Relaxed structures: BaIr2In5

Films of BaIr2In5 with (100) faces were cut to different thicknesses. Each has the bulk's composition, and bare surfaces. Indices refer to the conventional cell of the ordered crystal (Immm). The in-plane lattice was held at the bulk's, and all atoms relaxed.

The (100) surface of BaIr2In5 (Immm), 4.3 Å film, relaxed in r2SCAN:
16
Lattice="7.8333 0 0 0 11.2541 0 0 0 15.1706" pbc="T T F"
In 2.012 1.614 6.346
In 5.822 1.614 6.346
Ba 3.917 5.627 6.35
In 2.012 9.64 6.346
In 5.822 9.64 6.346
In 0 5.627 6.717
Ir 0 3.051 7.233
Ir 0 8.203 7.233
Ir 3.917 2.576 7.937
Ir 3.917 8.678 7.937
In 3.917 0 8.453
Ba 0 0 8.821
In 1.905 4.013 8.824
In 5.928 4.013 8.824
In 1.905 7.241 8.824
In 5.928 7.241 8.824

The (100) surface of BaIr2In5 (Immm), 4.3 Å film, relaxed in PBEsol:
16
Lattice="7.8365 0 0 0 11.112 0 0 0 15.1706" pbc="T T F"
In 2.023 1.585 6.341
In 5.814 1.585 6.341
In 2.023 9.527 6.341
In 5.814 9.527 6.341
Ba 3.918 5.556 6.412
In 0 5.556 6.734
Ir 0 2.979 7.253
Ir 0 8.133 7.253
Ir 3.918 2.577 7.918
Ir 3.918 8.535 7.918
In 3.918 0 8.436
Ba 0 0 8.759
In 1.896 3.971 8.83
In 5.941 3.971 8.83
In 1.896 7.141 8.83
In 5.941 7.141 8.83

The (100) surface of BaIr2In5 (Immm), 6.5 Å film, relaxed in r2SCAN:
24
Lattice="7.8333 0 0 0 11.2541 0 0 0 17.3411" pbc="T T F"
In 0 5.627 6.168
Ba 3.917 5.627 6.444
In 2.297 1.801 6.535
In 5.536 1.801 6.535
In 2.297 9.453 6.535
In 5.536 9.453 6.535
Ir 0 3.111 6.759
Ir 0 8.143 6.759
Ba 0 0 8.671
In 3.917 0 8.671
Ir 3.917 2.642 8.671
In 1.62 4.071 8.671
In 6.214 4.071 8.671
In 1.62 7.183 8.671
In 6.214 7.183 8.671
Ir 3.917 8.612 8.671
Ir 0 3.111 10.582
Ir 0 8.143 10.582
In 2.297 1.801 10.806
In 5.536 1.801 10.806
In 2.297 9.453 10.806
In 5.536 9.453 10.806
Ba 3.917 5.627 10.897
In 0 5.627 11.173

The (100) surface of BaIr2In5 (Immm), 6.5 Å film, relaxed in PBEsol:
24
Lattice="7.8365 0 0 0 11.112 0 0 0 17.3411" pbc="T T F"
In 0 5.556 6.203
Ba 3.918 5.556 6.509
In 2.3 1.755 6.56
In 5.536 1.755 6.56
In 2.3 9.357 6.56
In 5.536 9.357 6.56
Ir 0 3.035 6.8
Ir 0 8.077 6.8
Ba 0 0 8.671
In 3.918 0 8.671
Ir 3.918 2.642 8.671
In 1.621 4.036 8.671
In 6.215 4.036 8.671
In 1.621 7.076 8.671
In 6.215 7.076 8.671
Ir 3.918 8.47 8.671
Ir 0 3.035 10.541
Ir 0 8.077 10.541
In 2.3 1.755 10.781
In 5.536 1.755 10.781
Ba 3.918 5.556 10.832
In 2.3 9.357 10.781
In 5.536 9.357 10.781
In 0 5.556 11.138

The (100) surface of BaIr2In5 (Immm), 8.7 Å film, relaxed in r2SCAN:
32
Lattice="7.8333 0 0 0 11.2541 0 0 0 19.5117" pbc="T T F"
In 0 5.627 6.115
In 2.359 2.06 6.372
In 5.475 2.06 6.372
In 2.359 9.195 6.372
In 5.475 9.195 6.372
Ba 3.917 5.627 6.582
Ir 0 3.146 6.784
Ir 0 8.108 6.784
Ba 0 0 8.385
In 3.917 0 8.421
Ir 3.917 2.627 8.616
Ir 3.917 8.627 8.616
In 1.578 4.004 8.807
In 6.255 4.004 8.807
In 1.578 7.25 8.807
In 6.255 7.25 8.807
In 2.339 1.623 10.704
In 5.495 1.623 10.704
In 2.339 9.631 10.704
In 5.495 9.631 10.704
Ir 0 3 10.896
Ir 0 8.254 10.896
In 0 5.627 11.091
Ba 3.917 5.627 11.126
Ir 3.917 2.481 12.728
Ir 3.917 8.773 12.728
Ba 0 0 12.93
In 1.558 3.567 13.139
In 6.275 3.567 13.139
In 1.558 7.687 13.139
In 6.275 7.687 13.139
In 3.917 0 13.396

The (100) surface of BaIr2In5 (Immm), 8.7 Å film, relaxed in PBEsol:
32
Lattice="7.8365 0 0 0 11.112 0 0 0 19.5117" pbc="T T F"
In 0 5.556 6.216
In 2.313 1.839 6.483
In 5.524 1.839 6.483
In 2.313 9.273 6.483
In 5.524 9.273 6.483
Ba 3.918 5.556 6.667
Ir 0 3.053 6.82
Ir 0 8.059 6.82
Ba 0 0 8.511
In 3.918 0 8.488
Ir 3.918 2.634 8.631
Ir 3.918 8.478 8.631
In 1.571 3.948 8.799
In 6.265 3.948 8.799
In 1.571 7.164 8.799
In 6.265 7.164 8.799
In 2.347 1.608 10.712
In 5.489 1.608 10.712
In 2.347 9.504 10.712
In 5.489 9.504 10.712
Ir 0 2.922 10.881
Ir 0 8.19 10.881
In 0 5.556 11.024
Ba 3.918 5.556 11
Ir 3.918 2.503 12.692
Ir 3.918 8.609 12.692
Ba 0 0 12.845
In 1.606 3.717 13.029
In 6.231 3.717 13.029
In 1.606 7.395 13.029
In 6.231 7.395 13.029
In 3.918 0 13.295
